Relaxed structures: HfTaSe4

Biaxial strain was applied to HfTaSe4 in the (100) plane. Positive strain is tensile. Indices refer to the conventional cell of the ordered crystal (P2/m). On the hexagonal axes of the simpler crystal in which Hf and Ta aren't told apart, (100) is of the type {0001}. The atoms and the rest of the lattice relaxed, so that the only stress is the imposed one.

HfTaSe4 (P2/m), -2.4% biaxial strain in the (100) plane, relaxed in PBE+D3(BJ):
{"group": "P2/m", "cell": {"a": 6.046, "b": 3.477, "c": 6.152, "beta": 90.1}, "sites": [["Hf", "1a", 0, 0, 0], ["Se", "2m", 0.3389, 0, 0.2698], ["Se", "2n", 0.1726, 0.5, 0.7274], ["Ta", "1e", 0.5, 0.5, 0]]}

HfTaSe4 (P2/m), -1.2% biaxial strain in the (100) plane, relaxed in PBE+D3(BJ):
{"group": "P2/m", "cell": {"a": 6.121, "b": 3.52, "c": 6.122, "beta": 90.09}, "sites": [["Hf", "1a", 0, 0, 0], ["Se", "2m", 0.3392, 0, 0.2682], ["Se", "2n", 0.1731, 0.5, 0.7291], ["Ta", "1e", 0.5, 0.5, 0]]}

HfTaSe4 (P2/m), +1.2% biaxial strain in the (100) plane, relaxed in PBE+D3(BJ):
{"group": "P2/m", "cell": {"a": 6.063, "b": 3.606, "c": 6.269, "beta": 90.12}, "sites": [["Hf", "1a", 0, 0, 0], ["Se", "2m", 0.265, 0, 0.3399], ["Se", "2n", 0.2677, 0.5, 0.8263], ["Ta", "1f", 0, 0.5, 0.5]]}

HfTaSe4 (P2/m), +2.4% biaxial strain in the (100) plane, relaxed in PBE+D3(BJ):
{"group": "P2/m", "cell": {"a": 6.033, "b": 3.648, "c": 6.344, "beta": 90.13}, "sites": [["Hf", "1a", 0, 0, 0], ["Se", "2m", 0.2634, 0, 0.3402], ["Se", "2n", 0.2661, 0.5, 0.826], ["Ta", "1f", 0, 0.5, 0.5]]}

HfTaSe4 (P2/m), +2.4% biaxial strain in the (100) plane, other dimensions held, relaxed in PBE+D3(BJ):
{"group": "P2/m", "cell": {"a": 6.092, "b": 3.648, "c": 6.344, "beta": 90.11}, "sites": [["Hf", "1a", 0, 0, 0], ["Se", "2m", 0.2612, 0, 0.3401], ["Se", "2n", 0.2639, 0.5, 0.8259], ["Ta", "1f", 0, 0.5, 0.5]]}
